Relaxed structures: BaRhCu2

In BaRhCu2, every Cu atom was replaced by Zn, Ag or Au. Each began in the structure of BaRhCu2, and the atoms and the lattice relaxed within its symmetry.

BaRhCu2 (R-3m), relaxed in BEEF-vdW (VASP):
{"group": "R-3m", "cell": {"a": 4.39, "c": 16.208}, "sites": [["Ba", "3a", 0, 0, 0], ["Cu", "6c", 0, 0, 0.1892], ["Rh", "3b", 0, 0, 0.5]]}

BaRhCu2 (R-3m), relaxed in LDA (GPAW):
{"group": "R-3m", "cell": {"a": 4.228, "c": 15.827}, "sites": [["Ba", "3a", 0, 0, 0], ["Cu", "6c", 0, 0, 0.1872], ["Rh", "3b", 0, 0, 0.5]]}

BaRhCu2 (R-3m), relaxed in r2SCAN+SOC (our DFT code):
{"group": "R-3m", "cell": {"a": 4.298, "c": 16.193}, "sites": [["Ba", "3a", 0, 0, 0], ["Cu", "6c", 0, 0, 0.1858], ["Rh", "3b", 0, 0, 0.5]]}

BaRhCu2 (R-3m), relaxed in HSE06 (our DFT code):
{"group": "R-3m", "cell": {"a": 4.344, "c": 16.031}, "sites": [["Ba", "3a", 0, 0, 0], ["Cu", "6c", 0, 0, 0.1875], ["Rh", "3b", 0, 0, 0.5]]}

BaRhCu2 (R-3m), relaxed in HSE03+SOC (our DFT code):
{"group": "R-3m", "cell": {"a": 4.347, "c": 16.05}, "sites": [["Ba", "3a", 0, 0, 0], ["Cu", "6c", 0, 0, 0.1875], ["Rh", "3b", 0, 0, 0.5]]}

BaRhZn2 (R-3m), relaxed in PBEsol (our DFT code):
{"group": "R-3m", "cell": {"a": 4.326, "c": 16.817}, "sites": [["Ba", "3a", 0, 0, 0], ["Rh", "3b", 0, 0, 0.5], ["Zn", "6c", 0, 0, 0.1932]]}

BaRhZn2 (R-3m), relaxed in BEEF-vdW (VASP):
{"group": "R-3m", "cell": {"a": 4.445, "c": 17.171}, "sites": [["Ba", "3a", 0, 0, 0], ["Rh", "3b", 0, 0, 0.5], ["Zn", "6c", 0, 0, 0.1961]]}

BaRhZn2 (R-3m), relaxed in r2SCAN+SOC (our DFT code):
{"group": "R-3m", "cell": {"a": 4.352, "c": 17.162}, "sites": [["Ba", "3a", 0, 0, 0], ["Rh", "3b", 0, 0, 0.5], ["Zn", "6c", 0, 0, 0.1921]]}

BaRhZn2 (R-3m), relaxed in HSE06 (our DFT code):
{"group": "R-3m", "cell": {"a": 4.385, "c": 17.247}, "sites": [["Ba", "3a", 0, 0, 0], ["Rh", "3b", 0, 0, 0.5], ["Zn", "6c", 0, 0, 0.1923]]}

BaRhZn2 (R-3m), relaxed in HSE03+SOC (our DFT code):
{"group": "R-3m", "cell": {"a": 4.387, "c": 17.248}, "sites": [["Ba", "3a", 0, 0, 0], ["Rh", "3b", 0, 0, 0.5], ["Zn", "6c", 0, 0, 0.1925]]}

BaRhAg2 (R-3m), relaxed in PBEsol (our DFT code):
{"group": "R-3m", "cell": {"a": 4.579, "c": 16.156}, "sites": [["Ag", "6c", 0, 0, 0.1959], ["Ba", "3a", 0, 0, 0], ["Rh", "3b", 0, 0, 0.5]]}

BaRhAg2 (R-3m), relaxed in BEEF-vdW (VASP):
{"group": "R-3m", "cell": {"a": 4.729, "c": 16.433}, "sites": [["Ag", "6c", 0, 0, 0.1989], ["Ba", "3a", 0, 0, 0], ["Rh", "3b", 0, 0, 0.5]]}

BaRhAg2 (R-3m), relaxed in r2SCAN+SOC (our DFT code):
{"group": "R-3m", "cell": {"a": 4.625, "c": 16.41}, "sites": [["Ag", "6c", 0, 0, 0.1955], ["Ba", "3a", 0, 0, 0], ["Rh", "3b", 0, 0, 0.5]]}

BaRhAg2 (R-3m), relaxed in HSE06 (our DFT code):
{"group": "R-3m", "cell": {"a": 4.659, "c": 16.34}, "sites": [["Ag", "6c", 0, 0, 0.196], ["Ba", "3a", 0, 0, 0], ["Rh", "3b", 0, 0, 0.5]]}

BaRhAg2 (R-3m), relaxed in HSE03+SOC (our DFT code):
{"group": "R-3m", "cell": {"a": 4.661, "c": 16.364}, "sites": [["Ag", "6c", 0, 0, 0.1961], ["Ba", "3a", 0, 0, 0], ["Rh", "3b", 0, 0, 0.5]]}

BaRhAu2 (R-3m), relaxed in PBEsol (our DFT code):
{"group": "R-3m", "cell": {"a": 4.575, "c": 16.176}, "sites": [["Au", "6c", 0, 0, 0.1951], ["Ba", "3a", 0, 0, 0], ["Rh", "3b", 0, 0, 0.5]]}

BaRhAu2 (R-3m), relaxed in BEEF-vdW (VASP):
{"group": "R-3m", "cell": {"a": 4.702, "c": 16.426}, "sites": [["Au", "6c", 0, 0, 0.1995], ["Ba", "3a", 0, 0, 0], ["Rh", "3b", 0, 0, 0.5]]}

BaRhAu2 (R-3m), relaxed in LDA (GPAW):
{"group": "R-3m", "cell": {"a": 4.549, "c": 16.066}, "sites": [["Au", "6c", 0, 0, 0.1968], ["Ba", "3a", 0, 0, 0], ["Rh", "3b", 0, 0, 0.5]]}

BaRhAu2 (R-3m), relaxed in r2SCAN+SOC (our DFT code):
{"group": "R-3m", "cell": {"a": 4.601, "c": 16.435}, "sites": [["Au", "6c", 0, 0, 0.1948], ["Ba", "3a", 0, 0, 0], ["Rh", "3b", 0, 0, 0.5]]}

BaRhAu2 (R-3m), relaxed in HSE06 (our DFT code):
{"group": "R-3m", "cell": {"a": 4.631, "c": 16.326}, "sites": [["Au", "6c", 0, 0, 0.1947], ["Ba", "3a", 0, 0, 0], ["Rh", "3b", 0, 0, 0.5]]}

BaRhAu2 (R-3m), relaxed in HSE03+SOC (our DFT code):
{"group": "R-3m", "cell": {"a": 4.622, "c": 16.387}, "sites": [["Au", "6c", 0, 0, 0.1941], ["Ba", "3a", 0, 0, 0], ["Rh", "3b", 0, 0, 0.5]]}

BaRhAu2 (R-3m), held on the lattice of BaRhCu2, relaxed in r2SCAN (our DFT code):
{"group": "R-3m", "cell": {"a": 4.298, "c": 16.191}, "sites": [["Au", "6c", 0, 0, 0.2093], ["Ba", "3a", 0, 0, 0], ["Rh", "3b", 0, 0, 0.5]]}

BaRhAu2 (R-3m), held on the lattice of BaRhCu2, relaxed in PBEsol (our DFT code):
{"group": "R-3m", "cell": {"a": 4.269, "c": 15.92}, "sites": [["Au", "6c", 0, 0, 0.2095], ["Ba", "3a", 0, 0, 0], ["Rh", "3b", 0, 0, 0.5]]}

BaRhAu2 (R-3m), held on the lattice of BaRhCu2, relaxed in BEEF-vdW (VASP):
{"group": "R-3m", "cell": {"a": 4.39, "c": 16.208}, "sites": [["Au", "6c", 0, 0, 0.2102], ["Ba", "3a", 0, 0, 0], ["Rh", "3b", 0, 0, 0.5]]}

BaRhAu2 (R-3m), held on the lattice of BaRhCu2, relaxed in r2SCAN+SOC (our DFT code):
{"group": "R-3m", "cell": {"a": 4.298, "c": 16.193}, "sites": [["Au", "6c", 0, 0, 0.2081], ["Ba", "3a", 0, 0, 0], ["Rh", "3b", 0, 0, 0.5]]}

BaRhAu2 (R-3m), held on the lattice of BaRhCu2, relaxed in HSE06 (our DFT code):
{"group": "R-3m", "cell": {"a": 4.345, "c": 16.031}, "sites": [["Au", "6c", 0, 0, 0.2066], ["Ba", "3a", 0, 0, 0], ["Rh", "3b", 0, 0, 0.5]]}

BaRhAu2 (R-3m), held on the lattice of BaRhCu2, relaxed in HSE03+SOC (our DFT code):
{"group": "R-3m", "cell": {"a": 4.347, "c": 16.05}, "sites": [["Au", "6c", 0, 0, 0.2056], ["Ba", "3a", 0, 0, 0], ["Rh", "3b", 0, 0, 0.5]]}
